Relaxed structures: ScInN2

In ScInN2, a fraction x of the In atoms was replaced by Al. Every composition used one cell of 8 atoms with 2 of these sites, and the atoms and the lattice relaxed.

ScInN2 (Pmc21), relaxed in PBEsol (VASP):
{"group": "Pmc2_1", "cell": {"a": 3.54, "b": 6.101, "c": 5.475}, "sites": [["In", "2a", 0, 0.3288, 0.9956], ["N", "2a", 0, 0.3303, 0.3933], ["N", "2b", 0.5, 0.1551, 0.8769], ["Sc", "2b", 0.5, 0.1708, 0.4942]]}

ScInN2 (Pmc21), relaxed in GAM (VASP):
{"group": "Pmc2_1", "cell": {"a": 3.583, "b": 6.174, "c": 5.641}, "sites": [["In", "2a", 0, 0.3295, 0.9982], ["N", "2a", 0, 0.3275, 0.3915], ["N", "2b", 0.5, 0.155, 0.8735], ["Sc", "2b", 0.5, 0.1689, 0.4968]]}

Sc2AlInN4 (Pm), relaxed in PBEsol (VASP):
{"group": "Pm", "cell": {"a": 5.269, "b": 3.41, "c": 5.989, "beta": 90.14}, "sites": [["Al", "1a", 0.0021, 0, 0.6675], ["In", "1a", 0.5036, 0, 0.3413], ["N", "1a", 0.0927, 0, 0.3576], ["N", "1a", 0.6431, 0, 0.6725], ["N", "1b", 0.1043, 0.5, 0.8157], ["N", "1b", 0.615, 0.5, 0.1541], ["Sc", "1b", 0.0093, 0.5, 0.1675], ["Sc", "1b", 0.51, 0.5, 0.8238]]}

Sc2AlInN4 (Pm), relaxed in GAM (VASP):
{"group": "Pm", "cell": {"a": 5.418, "b": 3.442, "c": 6.021, "beta": 90.13}, "sites": [["Al", "1a", 0.9995, 0, 0.666], ["In", "1a", 0.5, 0, 0.3419], ["N", "1a", 0.0942, 0, 0.3572], ["N", "1a", 0.6485, 0, 0.6747], ["N", "1b", 0.1077, 0.5, 0.814], ["N", "1b", 0.6179, 0.5, 0.1548], ["Sc", "1b", 0.004, 0.5, 0.1669], ["Sc", "1b", 0.5081, 0.5, 0.8246]]}

Sc2AlInN4 (Pm), relaxed in r2SCAN (VASP):
{"group": "Pm", "cell": {"a": 5.309, "b": 3.419, "c": 6.003, "beta": 90.15}, "sites": [["Al", "1a", 0.0009, 0, 0.6666], ["In", "1a", 0.503, 0, 0.3421], ["N", "1a", 0.094, 0, 0.3587], ["N", "1a", 0.6458, 0, 0.6723], ["N", "1b", 0.104, 0.5, 0.8135], ["N", "1b", 0.6144, 0.5, 0.1553], ["Sc", "1b", 0.0082, 0.5, 0.1675], ["Sc", "1b", 0.5098, 0.5, 0.8238]]}

ScAlN2 (Pmc21), relaxed in r2SCAN (VASP) (doubtful: it relaxed to a cell whose proportions differ from the given one's by over 8%):
{"group": "Pmc2_1", "cell": {"a": 3.324, "b": 5.914, "c": 4.956}, "sites": [["Al", "2a", 0, 0.3405, 0.9955], ["N", "2a", 0, 0.3601, 0.3748], ["N", "2b", 0.5, 0.1838, 0.9133], ["Sc", "2b", 0.5, 0.1755, 0.4765]]}
